Relaxed structures: CoPdNi4

In CoPdNi4, one Ni atom in 24 (site 1 of 4) was replaced by Li or Fe. All runs used one cell of 36 atoms, in which the atoms and the lattice relaxed.

CoPdNi4 (Cm), spin-polarized, relaxed in r2SCAN:
{"group": "Cm", "cell": {"a": 10.903, "b": 2.546, "c": 5.062, "beta": 103.48}, "sites": [["Co", "2a", 0.3281, 0, 0.6736], ["Ni", "2a", 0.1698, 0.5, 0.8437], ["Ni", "2a", 0.1742, 0.5, 0.3294], ["Ni", "2a", 0.3297, 0, 0.1549], ["Ni", "2a", 0.4982, 0.5, 0.9992], ["Pd", "2a", 0, 0, 0.4992]]}

CoPdNi4 (Cm), spin-polarized, relaxed in PBEsol:
{"group": "Cm", "cell": {"a": 10.817, "b": 2.536, "c": 5.034, "beta": 103.4}, "sites": [["Co", "2a", 0.1722, 0.5, 0.3267], ["Ni", "2a", 0.002, 0, 0.0016], ["Ni", "2a", 0.17, 0.5, 0.8443], ["Ni", "2a", 0.3257, 0, 0.6692], ["Ni", "2a", 0.3297, 0, 0.1573], ["Pd", "2a", 0.0004, 0, 0.5009]]}

Li substituting for Ni (site 1 of 4) in CoPdNi4 (Cm), 1 in 24, spin-polarized, relaxed in r2SCAN:
36
Lattice="4.3164 -3.8252 4.8963 -4.3164 -3.8252 -4.8963 6.6364 -3.8252 -4.912" pbc="T T T"
Ni 5.112 -7.65 -6.52
Ni 5.095 -5.121 -6.529
Ni 3.198 -8.913 -5.673
Ni 3.198 -6.388 -5.673
Ni -2.248 -5.103 -5.664
Ni 1.174 -7.65 -4.909
Ni 1.186 -5.1 -4.899
Ni 4.585 -7.65 -4.132
Ni 4.563 -5.131 -4.128
Ni -0.877 -3.825 -4.141
Co 2.645 -8.914 -3.292
Co 2.645 -6.387 -3.292
Co -2.791 -5.114 -3.285
Co 2.657 -3.825 -3.297
Pd 6.066 -8.927 -2.464
Pd 6.066 -6.373 -2.464
Pd 6.061 -3.825 -2.5
Pd 0.574 -5.104 -2.436
Pd 0.574 -2.546 -2.436
Ni 3.967 -7.65 -1.62
Ni 9.412 -6.354 -1.632
Ni 3.971 -5.094 -1.633
Ni 3.971 -2.556 -1.633
Ni 7.541 -7.65 -0.766
Ni 2.069 -6.372 -0.767
Ni 2.054 -3.825 -0.763
Li 10.91 -7.65 -0.053
Ni 5.503 -6.376 -0.003
Ni 0.024 -5.085 0.006
Ni 0.024 -2.565 0.006
Ni 8.88 -6.345 0.769
Ni 3.44 -5.098 0.765
Ni 3.44 -2.552 0.765
Co 1.525 -6.362 1.612
Co 1.518 -3.825 1.604
Pd 4.876 -3.825 2.462

Li substituting for Ni (site 1 of 4) in CoPdNi4 (Cm), 1 in 24, spin-polarized, relaxed in PBEsol:
36
Lattice="4.2767 -3.8095 4.878 -4.2767 -3.8095 -4.878 6.5739 -3.8095 -4.8923" pbc="T T T"
Pd 1.737 -7.619 -7.37
Ni 5.062 -7.619 -6.497
Ni 5.047 -5.098 -6.516
Ni 3.162 -8.879 -5.655
Ni 3.162 -6.359 -5.655
Ni -2.236 -5.089 -5.64
Ni 1.169 -7.619 -4.883
Ni 1.173 -5.078 -4.876
Ni 4.536 -7.619 -4.115
Ni 4.517 -5.105 -4.111
Ni -0.886 -3.809 -4.113
Co 2.626 -8.881 -3.281
Co 2.626 -6.357 -3.281
Co -2.761 -5.097 -3.266
Co 2.637 -3.809 -3.284
Pd 6.011 -8.891 -2.453
Pd 6.011 -6.346 -2.453
Pd 0.572 -5.083 -2.428
Pd 0.572 -2.536 -2.428
Ni 3.921 -7.619 -1.618
Ni 9.323 -6.33 -1.638
Ni 3.932 -5.074 -1.631
Ni 3.932 -2.544 -1.631
Ni 7.462 -7.619 -0.768
Ni 2.041 -6.34 -0.762
Ni 2.033 -3.809 -0.767
Li 10.825 -7.619 -0.038
Ni 5.45 -6.351 0.002
Ni 0.024 -5.062 0.011
Ni 0.024 -2.557 0.011
Ni 8.794 -6.324 0.767
Ni 3.409 -5.076 0.761
Ni 3.409 -2.543 0.761
Co 1.516 -6.331 1.612
Co 1.506 -3.809 1.591
Pd 4.844 -3.809 2.461

Fe substituting for Ni (site 1 of 4) in CoPdNi4 (Cm), 1 in 24, spin-polarized, relaxed in r2SCAN:
36
Lattice="4.2744 -3.8236 4.9167 -4.2744 -3.8236 -4.9167 6.619 -3.8236 -4.9737" pbc="T T T"
Ni 5.11 -7.647 -6.567
Ni 5.093 -5.101 -6.586
Ni 3.201 -8.912 -5.706
Ni 3.201 -6.383 -5.706
Ni -2.232 -5.094 -5.699
Ni 1.183 -7.647 -4.939
Ni 1.192 -5.099 -4.944
Fe -4.266 -3.824 -4.91
Ni 4.59 -7.647 -4.175
Ni 4.581 -5.108 -4.185
Ni -0.862 -3.824 -4.171
Co 2.649 -8.911 -3.333
Co 2.649 -6.384 -3.333
Co -2.775 -5.065 -3.31
Co 2.663 -3.824 -3.337
Co -2.775 -2.582 -3.31
Pd 6.055 -8.923 -2.498
Pd 6.055 -6.372 -2.498
Pd 0.575 -5.098 -2.473
Pd 6.025 -3.824 -2.484
Pd 0.575 -2.549 -2.473
Ni 3.952 -7.647 -1.653
Ni 9.367 -6.37 -1.669
Ni 3.943 -5.098 -1.661
Ni 3.943 -2.55 -1.661
Ni 7.482 -7.647 -0.791
Ni 2.042 -6.377 -0.782
Ni 2.034 -3.824 -0.788
Ni 5.467 -6.372 -0.027
Ni 0.025 -5.101 -0.002
Ni 0.025 -2.546 -0.002
Ni 8.856 -6.363 0.732
Ni 3.416 -5.095 0.735
Ni 3.416 -2.553 0.735
Co 1.503 -3.824 1.591
Pd 4.84 -3.824 2.442

Fe substituting for Ni (site 1 of 4) in CoPdNi4 (Cm), 1 in 24, spin-polarized, relaxed in PBEsol:
36
Lattice="4.2517 -3.8064 4.8883 -4.2517 -3.8064 -4.8883 6.5668 -3.8064 -4.9301" pbc="T T T"
Pd 1.741 -7.613 -7.358
Ni 5.063 -7.613 -6.537
Ni 5.063 -5.073 -6.538
Ni 3.173 -8.879 -5.675
Ni 3.173 -6.347 -5.675
Ni -2.23 -5.072 -5.662
Ni 1.175 -7.613 -4.905
Ni 1.178 -5.077 -4.901
Fe -4.235 -3.806 -4.884
Ni 4.542 -7.613 -4.145
Ni 4.54 -5.079 -4.147
Ni -0.866 -3.806 -4.132
Co 2.632 -8.876 -3.307
Co 2.632 -6.35 -3.307
Co -2.761 -5.064 -3.295
Co 2.639 -3.806 -3.31
Pd 6.002 -8.881 -2.471
Pd 6.002 -6.344 -2.471
Pd 0.575 -5.075 -2.451
Pd 0.575 -2.538 -2.451
Ni 3.914 -7.613 -1.639
Ni 9.314 -6.347 -1.65
Ni 3.914 -5.072 -1.645
Ni 3.914 -2.541 -1.645
Ni 7.429 -7.613 -0.787
Ni 2.022 -6.347 -0.773
Ni 2.016 -3.806 -0.775
Ni 5.43 -6.342 -0.013
Ni 0.018 -5.081 0.008
Ni 0.018 -2.531 0.008
Ni 8.792 -6.34 0.741
Ni 3.386 -5.074 0.748
Ni 3.386 -2.539 0.748
Co 1.49 -6.356 1.593
Co 1.489 -3.806 1.591
Pd 4.83 -3.806 2.433
